Relaxed structures: LaBi2FeO6

One point defect at a time was put into LaBi2FeO6: Fe-on-Bi antisite (site 1 of 2); Bi vacancy (site 2 of 2). The perfect cell has 30 atoms. Its lattice was held, and the atoms relaxed.

A neutral Fe-on-Bi antisite (site 1 of 2) in LaBi2FeO6 (R3), 30-atom cell, spin-polarized, relaxed in PBEsol (VASP):
30
Lattice="-2.9548 5.1179 0 2.9548 5.1179 0 0 0 -14.5703" pbc="T T T"
Bi 0 0 -14.421
La 0 6.824 -13.607
O 1.417 5.214 -12.757
O -2.103 6.402 -12.757
O 0.686 8.856 -12.757
Bi 0 3.412 -11.953
Fe 0 0 -11.262
O -0.612 1.771 -10.435
O 1.727 3.702 -10.435
O -1.115 4.763 -10.435
Bi 0 6.824 -9.624
La 0 3.412 -8.554
O 1.11 5.473 -8.059
O -1.725 6.538 -8.059
O 0.615 8.461 -8.059
Fe 0 0 -7.327
Fe 0 6.824 -6.471
O -1.173 5.392 -5.809
O 1.827 6.524 -5.809
O -0.654 8.556 -5.809
Bi 0 3.412 -4.777
La 0 0 -4.14
O 0.722 2.007 -3.171
O -1.578 3.489 -3.171
O 0.855 4.74 -3.171
Bi 0 6.824 -2.333
Fe 0 3.412 -1.621
O -0.561 5.122 -0.776
O 1.755 7.189 -0.776
O -1.194 8.161 -0.776
